Relaxed structures: IrCo2

Hydrostatic pressure was applied to IrCo2. The atoms and the lattice relaxed at each pressure.

IrCo2 (P-3m1), at 5 GPa, spin-polarized, not the ground state, relaxed in PBEsol (VASP):
{"group": "P-3m1", "cell": {"a": 2.582, "c": 6.09}, "sites": [["Co", "2d", "1/3", "2/3", 0.6541], ["Ir", "1a", 0, 0, 0]]}

IrCo2 (P-3m1), at 10 GPa, spin-polarized, not the ground state, relaxed in PBEsol (VASP):
{"group": "P-3m1", "cell": {"a": 2.569, "c": 6.051}, "sites": [["Co", "2d", "1/3", "2/3", 0.654], ["Ir", "1a", 0, 0, 0]]}

IrCo2 (P-3m1), at 20 GPa, spin-polarized, not the ground state, relaxed in PBEsol (VASP):
{"group": "P-3m1", "cell": {"a": 2.545, "c": 5.979}, "sites": [["Co", "2d", "1/3", "2/3", 0.6539], ["Ir", "1a", 0, 0, 0]]}
